Relaxed structures: La

In pure La at 2 GPa, every La atom was replaced by Cu, Y or Ag. Each began in the structure of La, and the atoms and the lattice relaxed at 2 GPa within its symmetry.

La (Im-3m), at 2 GPa, relaxed in r2SCAN (our DFT code):
{"group": "Im-3m", "cell": {"a": 4.147}, "sites": [["La", "2a", 0, 0, 0]]}

La (Im-3m), at 2 GPa, relaxed in rVV10 (Quantum ESPRESSO):
{"group": "Im-3m", "cell": {"a": 4.157}, "sites": [["La", "2a", 0, 0, 0]]}

La (Im-3m), at 2 GPa, relaxed in MS2 (GPAW):
{"group": "Im-3m", "cell": {"a": 4.087}, "sites": [["La", "2a", 0, 0, 0]]}

La (Im-3m), at 2 GPa, relaxed in TM (VASP):
{"group": "Im-3m", "cell": {"a": 4.095}, "sites": [["La", "2a", 0, 0, 0]]}

La (Im-3m), at 2 GPa, relaxed in HSE06 (our DFT code):
{"group": "Im-3m", "cell": {"a": 4.19}, "sites": [["La", "2a", 0, 0, 0]]}

Cu (Im-3m), at 2 GPa, relaxed in r2SCAN (our DFT code):
{"group": "Im-3m", "cell": {"a": 2.83}, "sites": [["Cu", "2a", 0, 0, 0]]}

Cu (Im-3m), at 2 GPa, relaxed in PBEsol (VASP):
{"group": "Im-3m", "cell": {"a": 2.824}, "sites": [["Cu", "2a", 0, 0, 0]]}

Cu (Im-3m), at 2 GPa, relaxed in rVV10 (Quantum ESPRESSO):
{"group": "Im-3m", "cell": {"a": 2.881}, "sites": [["Cu", "2a", 0, 0, 0]]}

Cu (Im-3m), at 2 GPa, relaxed in MS2 (GPAW):
{"group": "Im-3m", "cell": {"a": 2.823}, "sites": [["Cu", "2a", 0, 0, 0]]}

Cu (Im-3m), at 2 GPa, relaxed in TM (VASP):
{"group": "Im-3m", "cell": {"a": 2.823}, "sites": [["Cu", "2a", 0, 0, 0]]}

Cu (Im-3m), at 2 GPa, relaxed in HSE06 (our DFT code):
{"group": "Im-3m", "cell": {"a": 2.872}, "sites": [["Cu", "2a", 0, 0, 0]]}

Y (Im-3m), at 2 GPa, relaxed in r2SCAN (our DFT code):
{"group": "Im-3m", "cell": {"a": 4.001}, "sites": [["Y", "2a", 0, 0, 0]]}

Y (Im-3m), at 2 GPa, relaxed in PBEsol (VASP):
{"group": "Im-3m", "cell": {"a": 3.909}, "sites": [["Y", "2a", 0, 0, 0]]}

Y (Im-3m), at 2 GPa, relaxed in rVV10 (Quantum ESPRESSO):
{"group": "Im-3m", "cell": {"a": 3.968}, "sites": [["Y", "2a", 0, 0, 0]]}

Y (Im-3m), at 2 GPa, relaxed in MS2 (GPAW):
{"group": "Im-3m", "cell": {"a": 3.99}, "sites": [["Y", "2a", 0, 0, 0]]}

Y (Im-3m), at 2 GPa, relaxed in TM (VASP):
{"group": "Im-3m", "cell": {"a": 3.97}, "sites": [["Y", "2a", 0, 0, 0]]}

Y (Im-3m), at 2 GPa, relaxed in HSE06 (our DFT code):
{"group": "Im-3m", "cell": {"a": 4.03}, "sites": [["Y", "2a", 0, 0, 0]]}

Ag (Im-3m), at 2 GPa, relaxed in r2SCAN (our DFT code):
{"group": "Im-3m", "cell": {"a": 3.245}, "sites": [["Ag", "2a", 0, 0, 0]]}

Ag (Im-3m), at 2 GPa, relaxed in PBEsol (VASP):
{"group": "Im-3m", "cell": {"a": 3.206}, "sites": [["Ag", "2a", 0, 0, 0]]}

Ag (Im-3m), at 2 GPa, relaxed in rVV10 (Quantum ESPRESSO):
{"group": "Im-3m", "cell": {"a": 3.296}, "sites": [["Ag", "2a", 0, 0, 0]]}

Ag (Im-3m), at 2 GPa, relaxed in MS2 (GPAW):
{"group": "Im-3m", "cell": {"a": 3.213}, "sites": [["Ag", "2a", 0, 0, 0]]}

Ag (Im-3m), at 2 GPa, relaxed in TM (VASP):
{"group": "Im-3m", "cell": {"a": 3.216}, "sites": [["Ag", "2a", 0, 0, 0]]}

Ag (Im-3m), at 2 GPa, relaxed in HSE06 (our DFT code):
{"group": "Im-3m", "cell": {"a": 3.276}, "sites": [["Ag", "2a", 0, 0, 0]]}
